Relaxed structures: K2AgTaS4

In K2AgTaS4, every Ta atom was replaced by V, Nb or Sb. Each began in the structure of K2AgTaS4, and the atoms and the lattice relaxed within its symmetry.

K2AgTaS4 (Fddd), relaxed in revPBE (SIESTA):
{"group": "Fddd", "origin": 2, "cell": {"a": 6.115, "b": 13.828, "c": 23.602}, "sites": [["Ag", "8a", 0.125, 0.125, 0.125], ["K", "16g", 0.125, 0.125, 0.4455], ["S", "32h", 0.083, 0.2753, 0.9318], ["Ta", "8b", 0.125, 0.125, 0.625]]}

K2AgVS4 (Fddd), relaxed in r2SCAN (VASP):
{"group": "Fddd", "origin": 2, "cell": {"a": 5.791, "b": 13.014, "c": 22.29}, "sites": [["Ag", "8a", 0.125, 0.125, 0.125], ["K", "16g", 0.125, 0.125, 0.4436], ["S", "32h", 0.0782, 0.2748, 0.9323], ["V", "8b", 0.125, 0.125, 0.625]]}

K2AgVS4 (Fddd), relaxed in PBE (VASP):
{"group": "Fddd", "origin": 2, "cell": {"a": 5.813, "b": 13.237, "c": 22.734}, "sites": [["Ag", "8a", 0.125, 0.125, 0.125], ["K", "16g", 0.125, 0.125, 0.4448], ["S", "32h", 0.0781, 0.2758, 0.9315], ["V", "8b", 0.125, 0.125, 0.625]]}

K2AgVS4 (Fddd), relaxed in revPBE (SIESTA):
{"group": "Fddd", "origin": 2, "cell": {"a": 5.966, "b": 13.522, "c": 23.264}, "sites": [["Ag", "8a", 0.125, 0.125, 0.125], ["K", "16g", 0.125, 0.125, 0.4452], ["S", "32h", 0.0741, 0.2772, 0.9306], ["V", "8b", 0.125, 0.125, 0.625]]}

K2AgNbS4 (Fddd), relaxed in r2SCAN (VASP):
{"group": "Fddd", "origin": 2, "cell": {"a": 5.917, "b": 13.288, "c": 22.725}, "sites": [["Ag", "8a", 0.125, 0.125, 0.125], ["K", "16g", 0.125, 0.125, 0.4441], ["Nb", "8b", 0.125, 0.125, 0.625], ["S", "32h", 0.0898, 0.2718, 0.9333]]}

K2AgNbS4 (Fddd), relaxed in PBE (VASP):
{"group": "Fddd", "origin": 2, "cell": {"a": 5.943, "b": 13.507, "c": 23.12}, "sites": [["Ag", "8a", 0.125, 0.125, 0.125], ["K", "16g", 0.125, 0.125, 0.445], ["Nb", "8b", 0.125, 0.125, 0.625], ["S", "32h", 0.0895, 0.2731, 0.9326]]}

K2AgNbS4 (Fddd), relaxed in revPBE (SIESTA):
{"group": "Fddd", "origin": 2, "cell": {"a": 6.081, "b": 13.833, "c": 23.617}, "sites": [["Ag", "8a", 0.125, 0.125, 0.125], ["K", "16g", 0.125, 0.125, 0.4455], ["Nb", "8b", 0.125, 0.125, 0.625], ["S", "32h", 0.0847, 0.2748, 0.9318]]}

K2AgSbS4 (Fddd), relaxed in PBE (VASP):
{"group": "Fddd", "origin": 2, "cell": {"a": 6.462, "b": 13.746, "c": 21.844}, "sites": [["Ag", "8a", 0.125, 0.125, 0.125], ["K", "16g", 0.125, 0.125, 0.4397], ["S", "32h", 0.0882, 0.2737, 0.9359], ["Sb", "8b", 0.125, 0.125, 0.625]]}

K2AgSbS4 (Fddd), relaxed in revPBE (SIESTA):
{"group": "Fddd", "origin": 2, "cell": {"a": 6.654, "b": 14.123, "c": 22.326}, "sites": [["Ag", "8a", 0.125, 0.125, 0.125], ["K", "16g", 0.125, 0.125, 0.4401], ["S", "32h", 0.0862, 0.2748, 0.9349], ["Sb", "8b", 0.125, 0.125, 0.625]]}
